Relaxed structures: ZrTa2VN4

In ZrTa2VN4 at 3 GPa, every V atom was replaced by Hf or W. Each began in the structure of ZrTa2VN4, and the atoms and the lattice relaxed at 3 GPa within its symmetry.

ZrTa2VN4 (Cmmm), at 3 GPa, spin-polarized, relaxed in r2SCAN (VASP):
{"group": "Cmmm", "cell": {"a": 6.15, "b": 8.715, "c": 3.108}, "sites": [["N", "4g", 0.2361, 0.5, 0], ["N", "4j", 0, 0.2579, 0.5], ["Ta", "4e", 0.25, 0.25, 0], ["V", "2c", 0, 0.5, 0.5], ["Zr", "2d", 0, 0, 0.5]]}

ZrTa2VN4 (Cmmm), at 3 GPa, spin-polarized, relaxed in WC (SIESTA):
{"group": "Cmmm", "cell": {"a": 6.133, "b": 8.694, "c": 3.094}, "sites": [["N", "4g", 0.2343, 0.5, 0], ["N", "4j", 0, 0.2586, 0.5], ["Ta", "4e", 0.25, 0.25, 0], ["V", "2c", 0, 0.5, 0.5], ["Zr", "2d", 0, 0, 0.5]]}

ZrTa2HfN4 (Cmmm), at 3 GPa, relaxed in WC (SIESTA):
{"group": "Cmmm", "cell": {"a": 6.292, "b": 8.891, "c": 3.144}, "sites": [["Hf", "2c", 0, 0.5, 0.5], ["N", "4g", 0.2439, 0.5, 0], ["N", "4j", 0, 0.2529, 0.5], ["Ta", "4e", 0.25, 0.25, 0], ["Zr", "2d", 0, 0, 0.5]]}

ZrTa2WN4 (Cmmm), at 3 GPa, relaxed in PBE (VASP):
{"group": "Cmmm", "cell": {"a": 6.224, "b": 8.849, "c": 3.148}, "sites": [["N", "4g", 0.2422, 0.5, 0], ["N", "4j", 0, 0.2537, 0.5], ["Ta", "4e", 0.25, 0.25, 0], ["W", "2c", 0, 0.5, 0.5], ["Zr", "2d", 0, 0, 0.5]]}

ZrTa2WN4 (Cmmm), at 3 GPa, relaxed in r2SCAN (VASP):
{"group": "Cmmm", "cell": {"a": 6.198, "b": 8.822, "c": 3.144}, "sites": [["N", "4g", 0.243, 0.5, 0], ["N", "4j", 0, 0.2533, 0.5], ["Ta", "4e", 0.25, 0.25, 0], ["W", "2c", 0, 0.5, 0.5], ["Zr", "2d", 0, 0, 0.5]]}

ZrTa2WN4 (Cmmm), at 3 GPa, relaxed in WC (SIESTA):
{"group": "Cmmm", "cell": {"a": 6.193, "b": 8.798, "c": 3.128}, "sites": [["N", "4g", 0.242, 0.5, 0], ["N", "4j", 0, 0.2539, 0.5], ["Ta", "4e", 0.25, 0.25, 0], ["W", "2c", 0, 0.5, 0.5], ["Zr", "2d", 0, 0, 0.5]]}
